Relaxed structures: Ge3Si

In Ge3Si, every Si atom was replaced by C or Sn. Each began in the structure of Ge3Si, and the atoms and the lattice relaxed within its symmetry.

Ge3Si (R3m), relaxed in r2SCAN (our DFT code):
{"group": "R3m", "cell": {"a": 3.966, "c": 19.428}, "sites": [["Ge", "3a", 0, 0, 0], ["Ge", "3a", 0, 0, 0.1265], ["Ge", "3a", 0, 0, 0.6235], ["Si", "3a", 0, 0, 0.5]]}

Ge3Si (R3m), relaxed in LDA (CP2K):
{"group": "R3m", "cell": {"a": 3.914, "c": 19.171}, "sites": [["Ge", "3a", 0, 0, 0.1263], ["Ge", "3a", 0, 0, 0.6237], ["Ge", "3a", 0, 0, 0], ["Si", "3a", 0, 0, 0.5]]}

Ge3C (R3m), relaxed in r2SCAN (our DFT code):
{"group": "R3m", "cell": {"a": 3.627, "c": 18.126}, "sites": [["C", "3a", 0, 0, 0.4983], ["Ge", "3a", 0, 0, 0.3884], ["Ge", "3a", 0, 0, 0.8644], ["Ge", "3a", 0, 0, 0.999]]}

Ge3Sn (R3m), relaxed in r2SCAN (our DFT code):
{"group": "R3m", "cell": {"a": 4.18, "c": 20.511}, "sites": [["Ge", "3a", 0, 0, 0.0003], ["Ge", "3a", 0, 0, 0.1201], ["Ge", "3a", 0, 0, 0.6295], ["Sn", "3a", 0, 0, 0.5001]]}

Ge3Sn (R3m), relaxed in LDA (CP2K):
{"group": "R3m", "cell": {"a": 4.111, "c": 20.158}, "sites": [["Ge", "3a", 0, 0, 0.0003], ["Ge", "3a", 0, 0, 0.1203], ["Ge", "3a", 0, 0, 0.6294], ["Sn", "3a", 0, 0, 0.5001]]}
